Relaxed structures: AgTeO3

The amount of Zn in AgTeO3 was varied, by putting it in place of one Ag atom (3-fold site) in cells of 40 and 20 atoms. In each cell the atoms and the lattice relaxed.

AgTeO3 (P21/m), relaxed in r2SCAN+SOC:
{"group": "P2_1/m", "cell": {"a": 5.486, "b": 7.414, "c": 6.937, "beta": 101.41}, "sites": [["Ag", "2a", 0, 0, 0], ["Ag", "2e", 0.4291, 0.75, 0.1771], ["O", "2e", 0.098, 0.25, 0.5633], ["O", "2e", 0.3392, 0.25, 0.0551], ["O", "4f", 0.2268, 0.5109, 0.3251], ["O", "4f", 0.2626, 0.5639, 0.7225], ["Te", "2c", 0, 0, 0.5], ["Te", "2e", 0.4832, 0.25, 0.3183]]}

Zn substituting for Ag (3-fold site) in AgTeO3 (P21/m), 12.5% Zn, relaxed in r2SCAN:
40
Lattice="-4.2836 0 -6.9257 5.4789 7.4775 0.1338 5.4789 -7.4775 0.1338" pbc="T T T"
O -2.421 1.898 -6.495
O 3.057 1.841 -6.361
Ag -2.071 -1.869 -5.601
Zn 2.958 -1.869 -5.386
O -0.491 0.482 -4.954
O -0.419 3.218 -5.013
O 5.06 0.521 -4.88
O 4.988 3.257 -4.82
Te 3.572 -5.631 -4.591
O 2.124 -3.469 -4.63
O 2.124 -0.269 -4.63
Te 3.572 1.892 -4.591
O 2.219 3.815 -4.545
O 7.698 -0.076 -4.412
O 0.08 -1.869 -3.756
O 5.718 -1.869 -3.742
Te 0.654 3.734 -3.453
Te 0.628 -3.701 -3.355
Te 0.628 -0.038 -3.355
Te 6.133 0.005 -3.319
O 1.127 1.848 -3.038
O 6.606 1.891 -2.904
O 4.6 -3.853 -2.19
O 4.6 0.114 -2.19
Te 3.256 -1.869 -2.076
O -0.851 0.122 -2.139
O 4.628 3.617 -2.006
O 1.798 -3.249 -1.829
O 1.798 -0.49 -1.829
Te 3.06 5.608 -1.8
O 7.146 -3.273 -1.681
O 7.146 -0.466 -1.681
Ag 3.249 -5.578 -1.292
Ag 3.249 1.839 -1.292
O 3.754 -1.869 -0.307
Ag 5.458 -7.026 0.106
Ag 5.307 -4.01 0.081
Ag 5.307 0.272 0.081
Ag 5.458 3.287 0.106
O 8.585 -1.869 0.185

Zn substituting for Ag (3-fold site) in AgTeO3 (P21/m), 12.5% Zn, relaxed in PBEsol:
40
Lattice="-4.2776 0 -6.8748 5.439 7.5092 0.1526 5.439 -7.5092 0.1526" pbc="T T T"
O -2.444 1.91 -6.479
O 2.995 1.845 -6.326
Ag -2.013 -1.877 -5.454
Zn 2.934 -1.877 -5.341
O -0.409 3.227 -5.002
O -0.483 0.489 -4.933
O 5.03 0.528 -4.85
O 4.957 3.266 -4.78
O 2.145 -3.492 -4.58
O 2.145 -0.263 -4.58
Te 3.507 -5.648 -4.536
Te 3.507 1.893 -4.536
O 2.239 3.839 -4.499
O 7.678 -0.084 -4.346
O 0.054 -1.877 -3.743
O 5.63 -1.877 -3.698
Te 0.645 3.755 -3.417
Te 0.616 -3.716 -3.312
Te 0.616 -0.038 -3.312
Te 6.084 0 -3.265
O 1.139 1.855 -2.981
O 6.578 1.9 -2.828
O 4.512 -3.878 -2.155
O 4.512 0.123 -2.155
O -0.904 0.106 -2.104
Te 3.231 -1.877 -2.033
O 4.535 3.648 -1.951
O 1.756 -3.262 -1.758
O 1.756 -0.492 -1.758
Te 3.06 5.632 -1.794
O 7.064 -3.284 -1.603
O 7.064 -0.471 -1.603
Ag 3.212 -5.587 -1.299
Ag 3.212 1.833 -1.299
O 3.745 -1.877 -0.25
Ag 5.374 -6.903 0.102
Ag 5.229 -4 0.095
Ag 5.229 0.245 0.095
Ag 5.374 3.149 0.102
O 8.576 -1.877 0.218

Zn substituting for Ag (3-fold site) in AgTeO3 (P21/m), 12.5% Zn, relaxed in r2SCAN+SOC:
40
Lattice="-4.2852 0 -6.9218 5.4825 7.4778 0.1327 5.4825 -7.4778 0.1327" pbc="T T T"
O -2.42 1.896 -6.493
O 3.062 1.842 -6.361
Ag -2.076 -1.869 -5.6
Zn 2.955 -1.869 -5.386
O -0.49 0.482 -4.952
O -0.418 3.218 -5.011
O 5.064 0.521 -4.879
O 4.992 3.257 -4.819
Te 3.576 -5.631 -4.59
O 2.124 -3.47 -4.63
O 2.124 -0.269 -4.63
Te 3.576 1.892 -4.59
O 2.219 3.816 -4.545
O 7.701 -0.078 -4.412
O 0.081 -1.869 -3.754
O 5.721 -1.869 -3.74
Te 0.655 3.734 -3.451
Te 0.629 -3.701 -3.353
Te 0.629 -0.038 -3.353
Te 6.138 0.005 -3.318
O 1.13 1.849 -3.037
O 6.612 1.89 -2.904
O 4.606 -3.854 -2.188
O 4.606 0.115 -2.188
Te 3.258 -1.869 -2.075
O -0.848 0.123 -2.137
O 4.634 3.616 -2.004
O 1.801 -3.249 -1.828
O 1.801 -0.49 -1.828
Te 3.062 5.608 -1.798
O 7.152 -3.273 -1.681
O 7.152 -0.466 -1.681
Ag 3.254 -5.581 -1.293
Ag 3.254 1.842 -1.293
O 3.755 -1.869 -0.306
Ag 5.463 -7.028 0.106
Ag 5.307 -4.016 0.08
Ag 5.307 0.277 0.08
Ag 5.463 3.289 0.106
O 8.589 -1.869 0.186

Zn substituting for Ag (3-fold site) in AgTeO3 (P21/m), 25% Zn, relaxed in r2SCAN:
20
Lattice="-5.3488 0 -0.1636 1.14 0 -6.8348 0 -7.5358 0" pbc="T T T"
O -2.459 -5.652 -6.566
Zn -1.931 -1.884 -5.237
O -0.409 -7.02 -5.131
O -0.409 -4.284 -5.131
Te -1.835 -5.652 -4.829
O -3.105 -3.427 -4.718
O -3.105 -0.34 -4.718
O -0.048 -1.884 -3.947
Te -4.73 -3.737 -3.636
Te -4.73 -0.031 -3.636
O -4.198 -5.652 -3.354
O -0.919 -7.338 -2.341
O -0.919 -3.965 -2.341
O -3.767 -3.244 -1.923
Te -2.339 -1.884 -1.913
O -3.767 -0.524 -1.923
Ag -2.253 -5.652 -1.481
Ag -0.102 -7.164 -0.121
Ag -0.102 -4.14 -0.121
O -2.102 -1.884 -0.082

Zn substituting for Ag (3-fold site) in AgTeO3 (P21/m), 25% Zn, relaxed in PBEsol:
20
Lattice="-5.3002 0 -0.1914 1.093 0 -6.7979 0 -7.5437 0" pbc="T T T"
O -2.5 -5.658 -6.556
Zn -1.896 -1.886 -5.225
O -0.395 -7.025 -5.133
O -0.395 -4.291 -5.133
Te -1.863 -5.658 -4.805
O -3.039 -3.442 -4.692
O -3.039 -0.33 -4.692
O -0.078 -1.886 -3.945
Te -4.698 -3.74 -3.641
Te -4.698 -0.032 -3.641
O -4.143 -5.658 -3.33
O -0.979 -7.345 -2.337
O -0.979 -3.97 -2.337
O -3.778 -3.25 -1.897
Te -2.314 -1.886 -1.936
O -3.778 -0.522 -1.897
Ag -2.269 -5.658 -1.488
Ag -0.15 -7.125 -0.155
Ag -0.15 -4.191 -0.155
O -2.022 -1.886 -0.1

Zn substituting for Ag (3-fold site) in AgTeO3 (P21/m), 25% Zn, relaxed in r2SCAN+SOC:
20
Lattice="-5.3472 0 -0.1625 1.1412 0 -6.8361 0 -7.5369 0" pbc="T T T"
O -2.457 -5.653 -6.567
Zn -1.929 -1.884 -5.234
O -0.405 -7.021 -5.133
O -0.405 -4.285 -5.133
Te -1.832 -5.653 -4.831
O -3.103 -3.428 -4.717
O -3.103 -0.341 -4.717
O -0.05 -1.884 -3.948
Te -4.728 -3.738 -3.636
Te -4.728 -0.031 -3.636
O -4.193 -5.653 -3.351
O -0.917 -7.336 -2.344
O -0.917 -3.969 -2.344
O -3.766 -3.245 -1.92
Te -2.339 -1.884 -1.911
O -3.766 -0.523 -1.92
Ag -2.252 -5.653 -1.481
Ag -0.105 -7.162 -0.123
Ag -0.105 -4.143 -0.123
O -2.101 -1.884 -0.079

Zn substituting for Ag (3-fold site) in AgTeO3 (P21/m), 25% Zn, relaxed in HSE06:
20
Lattice="-5.5009 0 -0.2826 1.0193 0 -6.7984 0 -7.5238 0" pbc="T T T"
O -2.534 -5.643 -6.572
Zn -2.52 -1.881 -5.576
O -0.537 -7.008 -5.036
O -0.537 -4.277 -5.036
Te -1.945 -5.643 -4.838
O -3.36 -3.485 -4.848
O -3.36 -0.277 -4.848
O 0.05 -1.881 -3.835
Te -4.948 -3.726 -3.695
Te -4.948 -0.036 -3.695
O -4.484 -5.643 -3.419
O -0.943 -7.439 -2.217
O -0.943 -3.847 -2.217
O -3.876 -3.256 -2.078
Te -2.465 -1.881 -2.08
O -3.876 -0.506 -2.078
Ag -2.264 -5.643 -1.579
O -2.313 -1.881 -0.246
Ag -0.016 -7.149 -0.058
Ag -0.016 -4.137 -0.058
